Pb2TiNbSe6 (P-3m1)

Pb2TiNbSe6 was built from Ba2TiNbS6 (P-3m1; itself made from BaTiS3 by substitution) by replacing S by Se, then replacing Ba by Pb.

PBEsol: plane-wave DFT (Quantum ESPRESSO), gave the structure
PET-OMAD-S: machine-learned potential, relaxed for itself
LDA: plane-wave DFT (VASP), relaxed for itself

Computing times, on virtual CPUs of a shared server
Method | k-points | One run
PBEsol (Quantum ESPRESSO) | 5×5×6 | 4 min on 8 CPUs
LDA (VASP) | 5×5×6 | not given
r2SCAN (VASP) | 5×5×6 | not given
PET-OMAD-S | n/a | under 1 s on 1 CPU
One run is the wall time to compute the 10-atom cell from scratch, at fixed geometry with those k-points, plus any analysis of its bands, orbitals and charges, which differs between methods.

A machine-learned potential finds that this structure, once disturbed, distorts and gains at least 100 meV per atom. The density of states is a broadened average over interpolated bands, and can be 20% or more from the value at the Fermi level itself.

Property | Method and value
Formation energy (eV/atom) | PBEsol gives −0.606, PET-OMAD-S gives −0.613, LDA gives −0.597
Volume per atom (Å³) | PBEsol gives 23.90, PET-OMAD-S gives 24.01, LDA gives 23.28
Density of states at E_F (states/eV per atom) | PBEsol gives 0.21, LDA gives 0.23
Highest phonon at Γ (cm⁻¹) | PET-OMAD-S gives 290

It has no band gap in PBEsol, and the states at the Fermi level are mainly Se p, Nb d and Ti d. Local-orbital PBE in the program CP2K disagrees on the volume per atom, giving 26.00 Å³.

At 0 K, local-orbital PBE in the program CP2K finds it unstable, with imaginary vibration at the zone centre (down to 84i cm⁻¹).

data_Pb2TiNbSe6
_symmetry_space_group_name_H-M 'P-3m1'
_symmetry_Int_Tables_number 164
_cell_length_a 6.901
_cell_length_b 6.901
_cell_length_c 5.793
_cell_angle_alpha 90
_cell_angle_beta 90
_cell_angle_gamma 120
loop_
_atom_site_label
_atom_site_fract_x
_atom_site_fract_y
_atom_site_fract_z
Se1 0.1764 0.3527 0.2469
Ti1 0 0 0
Nb1 0 0 0.5
Pb1 0.6667 0.3333 0.1839